Relaxed structures: ZrSi2

Biaxial strain was applied to ZrSi2 in the (001) plane. Positive strain is tensile. The atoms and the rest of the lattice relaxed, so that the only stress is the imposed one.

ZrSi2 (Cmcm), relaxed in vdW-DF2 (SIESTA):
{"group": "Cmcm", "cell": {"a": 3.786, "b": 15.388, "c": 3.743}, "sites": [["Si", "4c", 0, 0.2505, 0.25], ["Si", "4c", 0, 0.4485, 0.75], ["Zr", "4c", 0, 0.1074, 0.75]]}

ZrSi2 (Cmcm), -1% biaxial strain in the (001) plane, relaxed in PBEsol (ABINIT):
{"group": "Cmcm", "cell": {"a": 3.636, "b": 14.422, "c": 3.68}, "sites": [["Si", "4c", 0, 0.2498, 0.25], ["Si", "4c", 0, 0.4458, 0.75], ["Zr", "4c", 0, 0.1044, 0.75]]}

ZrSi2 (Cmcm), -1% biaxial strain in the (001) plane, relaxed in vdW-DF2 (SIESTA):
{"group": "Cmcm", "cell": {"a": 3.749, "b": 15.235, "c": 3.762}, "sites": [["Si", "4c", 0, 0.2503, 0.25], ["Si", "4c", 0, 0.4484, 0.75], ["Zr", "4c", 0, 0.107, 0.75]]}

ZrSi2 (Cmcm), -0.5% biaxial strain in the (001) plane, relaxed in PBEsol (ABINIT):
{"group": "Cmcm", "cell": {"a": 3.654, "b": 14.495, "c": 3.67}, "sites": [["Si", "4c", 0, 0.25, 0.25], ["Si", "4c", 0, 0.446, 0.75], ["Zr", "4c", 0, 0.1046, 0.75]]}

ZrSi2 (Cmcm), -0.5% biaxial strain in the (001) plane, relaxed in vdW-DF2 (SIESTA):
{"group": "Cmcm", "cell": {"a": 3.768, "b": 15.312, "c": 3.752}, "sites": [["Si", "4c", 0, 0.2504, 0.25], ["Si", "4c", 0, 0.4484, 0.75], ["Zr", "4c", 0, 0.1072, 0.75]]}

ZrSi2 (Cmcm), +0.5% biaxial strain in the (001) plane, relaxed in PBEsol (ABINIT):
{"group": "Cmcm", "cell": {"a": 3.691, "b": 14.64, "c": 3.649}, "sites": [["Si", "4c", 0, 0.2504, 0.25], ["Si", "4c", 0, 0.4463, 0.75], ["Zr", "4c", 0, 0.105, 0.75]]}

ZrSi2 (Cmcm), +0.5% biaxial strain in the (001) plane, relaxed in vdW-DF2 (SIESTA):
{"group": "Cmcm", "cell": {"a": 3.805, "b": 15.465, "c": 3.733}, "sites": [["Si", "4c", 0, 0.2507, 0.25], ["Si", "4c", 0, 0.4486, 0.75], ["Zr", "4c", 0, 0.1077, 0.75]]}

ZrSi2 (Cmcm), +1% biaxial strain in the (001) plane, relaxed in PBEsol (ABINIT):
{"group": "Cmcm", "cell": {"a": 3.709, "b": 14.713, "c": 3.638}, "sites": [["Si", "4c", 0, 0.2506, 0.25], ["Si", "4c", 0, 0.4464, 0.75], ["Zr", "4c", 0, 0.1051, 0.75]]}

ZrSi2 (Cmcm), +1% biaxial strain in the (001) plane, relaxed in vdW-DF2 (SIESTA):
{"group": "Cmcm", "cell": {"a": 3.824, "b": 15.542, "c": 3.724}, "sites": [["Si", "4c", 0, 0.2508, 0.75], ["Si", "4c", 0, 0.4487, 0.25], ["Zr", "4c", 0, 0.1079, 0.25]]}

ZrSi2 (Cmcm), +1% biaxial strain in the (001) plane, other dimensions held, relaxed in PBEsol (ABINIT):
{"group": "Cmcm", "cell": {"a": 3.709, "b": 14.713, "c": 3.659}, "sites": [["Si", "4c", 0, 0.2505, 0.25], ["Si", "4c", 0, 0.4465, 0.75], ["Zr", "4c", 0, 0.1051, 0.75]]}

ZrSi2 (Cmcm), +1% biaxial strain in the (001) plane, other dimensions held, relaxed in vdW-DF2 (SIESTA):
{"group": "Cmcm", "cell": {"a": 3.824, "b": 15.542, "c": 3.743}, "sites": [["Si", "4c", 0, 0.2507, 0.75], ["Si", "4c", 0, 0.4488, 0.25], ["Zr", "4c", 0, 0.1079, 0.25]]}
